V2Ni3C6 (Cmmm)

The starting structure is that of Tm2Ni3B6 (Cmmm), with Tm replaced by V, and B replaced by C.

VASP relaxed the atoms and the lattice in PBE, with PBE PAW potentials (C, V_pv, Ni_pv), a 520 eV cutoff, Gaussian smearing of 0.1 eV and 6×6×3 k-points along the computed cell's own vectors. The spins are collinear and spin–orbit coupling is left out, so no moment has an orbital part. An atom's moment is the part within a sphere round it, so the atoms' moments needn't add up to the cell's. In a test, such moments on V to Ni lay typically 0.2 to 0.4 μB from measured ordered moments. In a test, a search of spin orders like the one below ended with antiparallel spins for three in four known antiferromagnets, and with parallel ones for seven in eight ferromagnets.

Computing times, on virtual CPUs of a shared Intel Xeon server
Method | k-points | Work | Runs | Total CPU time
PBE (VASP) | 6×6×3 | 1 cell of 22 atoms, relaxed | 9 | 2.4 h
A total includes any relaxation, mostly from another method's geometry, and further runs for band edges, spin states, other properties or references, whose cells and meshes can differ.

A machine-learned potential finds that the relaxed structure, once disturbed, distorts and gains about 231 meV per atom or more. The atoms moved far, or the cell changed much in shape, as it relaxed. So its bonds may not be those of the starting structure. The PBE formation energy is against the pure elements, each relaxed by the same method, and has no fitted corrections. In a test on known compounds, such values lay typically 0.05 eV per atom from measured enthalpies, and over 0.18 in one case of ten.

Net spin moment of the 22-atom cell: PBE gives 0.00 μB
Formation energy: PBE gives 0.722 eV/atom
Volume: PBE gives 8.93 Å³ per atom

In PBE the state given has antiparallel spins that cancel, and no gap or one of under 0.1 eV. Its spins started with sizes of 2.5 μB on V. The cell was doubled to hold this order. The crystal was first relaxed from a start with parallel spins, and two other patterns of signs were then tried at that geometry. The lower lay 53 meV per atom of V below the first state, so it was relaxed in its turn and is the one given. The first had parallel spins, with a net moment of 7.45 μB for this cell. An order that wasn't tried may lie lower. The relaxation kept the symmetry of the atoms and their starting spins. Any distortions of under 0.02 Å were then averaged out.

As the formation energy is positive, the crystal is unstable against its elements in this method.

The crystal is orthorhombic (Cmmm). Its 22-atom cell in JSON:
{"lattice_angstrom": [[3.2368, -3.7932, 0.0], [3.2368, 3.7932, 0.0], [0.0, 0.0, 8.0037]], "species": ["C", "C", "C", "C", "C", "C", "C", "C", "C", "C", "C", "C", "V", "V", "V", "V", "Ni", "Ni", "Ni", "Ni", "Ni", "Ni"], "fractional": [[0.3916, 0.0786, 0.25], [0.6084, 0.9214, 0.25], [0.0786, 0.3916, 0.25], [0.9214, 0.6084, 0.25], [0.3842, 0.3842, 0.25], [0.6158, 0.6158, 0.25], [0.3916, 0.0786, 0.75], [0.6084, 0.9214, 0.75], [0.0786, 0.3916, 0.75], [0.9214, 0.6084, 0.75], [0.3842, 0.3842, 0.75], [0.6158, 0.6158, 0.75], [0.2033, 0.7967, 0.0], [0.7967, 0.2033, 0.0], [0.2033, 0.7967, 0.5], [0.7967, 0.2033, 0.5], [0.0, 0.0, 0.25], [0.3107, 0.3107, 0.0], [0.6893, 0.6893, 0.0], [0.0, 0.0, 0.75], [0.3107, 0.3107, 0.5], [0.6893, 0.6893, 0.5]]}

Spin moments in μB, in the same order of atoms:
PBE: 0.00 0.00 0.00 0.00 0.00 0.00 0.00 0.00 0.00 0.00 0.00 0.00 1.79 −1.79 −1.79 1.79 0.00 0.00 0.00 0.00 0.00 0.00